Relaxed structures: HfNbAg

In HfNbAg, every Ag atom was replaced by Cu or Pd. Each began in the structure of HfNbAg, and the atoms and the lattice relaxed within its symmetry.

HfNbAg (P4/nmm), relaxed in mBEEF (VASP):
{"group": "P4/nmm", "origin": 2, "cell": {"a": 3.378, "c": 9.682}, "sites": [["Ag", "2c", 0.25, 0.25, 0.0792], ["Hf", "2c", 0.25, 0.25, 0.7524], ["Nb", "2c", 0.25, 0.25, 0.4231]]}

HfNbAg (P4/nmm), relaxed in SCAN (VASP):
{"group": "P4/nmm", "origin": 2, "cell": {"a": 3.395, "c": 9.643}, "sites": [["Ag", "2c", 0.25, 0.25, 0.078], ["Hf", "2c", 0.25, 0.25, 0.7559], ["Nb", "2c", 0.25, 0.25, 0.4216]]}

HfNbAg (P4/nmm), relaxed in HSE06 (our DFT code):
{"group": "P4/nmm", "origin": 2, "cell": {"a": 3.43, "c": 9.686}, "sites": [["Ag", "2c", 0.25, 0.25, 0.078], ["Hf", "2c", 0.25, 0.25, 0.7513], ["Nb", "2c", 0.25, 0.25, 0.4251]]}

HfNbAg (P4/nmm), relaxed in optB88-vdW (CP2K):
{"group": "P4/nmm", "origin": 2, "cell": {"a": 3.421, "c": 9.823}, "sites": [["Ag", "2c", 0.25, 0.25, 0.0784], ["Hf", "2c", 0.25, 0.25, 0.7518], ["Nb", "2c", 0.25, 0.25, 0.4225]]}

HfNbCu (P4/nmm), relaxed in mBEEF (VASP):
{"group": "P4/nmm", "origin": 2, "cell": {"a": 3.295, "c": 9.223}, "sites": [["Cu", "2c", 0.25, 0.25, 0.0663], ["Hf", "2c", 0.25, 0.25, 0.7721], ["Nb", "2c", 0.25, 0.25, 0.4183]]}

HfNbCu (P4/nmm), relaxed in SCAN (VASP):
{"group": "P4/nmm", "origin": 2, "cell": {"a": 3.312, "c": 9.218}, "sites": [["Cu", "2c", 0.25, 0.25, 0.0674], ["Hf", "2c", 0.25, 0.25, 0.7752], ["Nb", "2c", 0.25, 0.25, 0.4171]]}

HfNbCu (P4/nmm), relaxed in HSE06 (our DFT code):
{"group": "P4/nmm", "origin": 2, "cell": {"a": 3.348, "c": 9.303}, "sites": [["Cu", "2c", 0.25, 0.25, 0.0681], ["Hf", "2c", 0.25, 0.25, 0.7705], ["Nb", "2c", 0.25, 0.25, 0.4205]]}

HfNbPd (P4/nmm), relaxed in mBEEF (VASP):
{"group": "P4/nmm", "origin": 2, "cell": {"a": 3.383, "c": 9.248}, "sites": [["Hf", "2c", 0.25, 0.25, 0.7711], ["Nb", "2c", 0.25, 0.25, 0.4276], ["Pd", "2c", 0.25, 0.25, 0.0881]]}

HfNbPd (P4/nmm), relaxed in SCAN (VASP):
{"group": "P4/nmm", "origin": 2, "cell": {"a": 3.405, "c": 9.247}, "sites": [["Hf", "2c", 0.25, 0.25, 0.7733], ["Nb", "2c", 0.25, 0.25, 0.427], ["Pd", "2c", 0.25, 0.25, 0.0883]]}

HfNbPd (P4/nmm), relaxed in HSE06 (our DFT code):
{"group": "P4/nmm", "origin": 2, "cell": {"a": 3.417, "c": 9.33}, "sites": [["Hf", "2c", 0.25, 0.25, 0.7712], ["Nb", "2c", 0.25, 0.25, 0.4296], ["Pd", "2c", 0.25, 0.25, 0.0878]]}

HfNbPd (P4/nmm), relaxed in optB88-vdW (CP2K):
{"group": "P4/nmm", "origin": 2, "cell": {"a": 3.428, "c": 9.364}, "sites": [["Hf", "2c", 0.25, 0.25, 0.7706], ["Nb", "2c", 0.25, 0.25, 0.4264], ["Pd", "2c", 0.25, 0.25, 0.0875]]}

HfNbPd (P4/nmm), held on the lattice of HfNbAg, relaxed in r2SCAN (our DFT code):
{"group": "P4/nmm", "origin": 2, "cell": {"a": 3.408, "c": 9.732}, "sites": [["Hf", "2c", 0.25, 0.25, 0.7695], ["Nb", "2c", 0.25, 0.25, 0.4277], ["Pd", "2c", 0.25, 0.25, 0.0887]]}

HfNbPd (P4/nmm), held on the lattice of HfNbAg, relaxed in PBEsol (our DFT code):
{"group": "P4/nmm", "origin": 2, "cell": {"a": 3.376, "c": 9.647}, "sites": [["Hf", "2c", 0.25, 0.25, 0.7695], ["Nb", "2c", 0.25, 0.25, 0.4267], ["Pd", "2c", 0.25, 0.25, 0.0867]]}

HfNbPd (P4/nmm), held on the lattice of HfNbAg, relaxed in mBEEF (VASP):
{"group": "P4/nmm", "origin": 2, "cell": {"a": 3.377, "c": 9.685}, "sites": [["Hf", "2c", 0.25, 0.25, 0.769], ["Nb", "2c", 0.25, 0.25, 0.4284], ["Pd", "2c", 0.25, 0.25, 0.0917]]}

HfNbPd (P4/nmm), held on the lattice of HfNbAg, relaxed in SCAN (VASP):
{"group": "P4/nmm", "origin": 2, "cell": {"a": 3.395, "c": 9.641}, "sites": [["Hf", "2c", 0.25, 0.25, 0.7721], ["Nb", "2c", 0.25, 0.25, 0.4273], ["Pd", "2c", 0.25, 0.25, 0.0907]]}

HfNbPd (P4/nmm), held on the lattice of HfNbAg, relaxed in HSE06 (our DFT code):
{"group": "P4/nmm", "origin": 2, "cell": {"a": 3.428, "c": 9.696}, "sites": [["Hf", "2c", 0.25, 0.25, 0.7695], ["Nb", "2c", 0.25, 0.25, 0.4311], ["Pd", "2c", 0.25, 0.25, 0.0909]]}
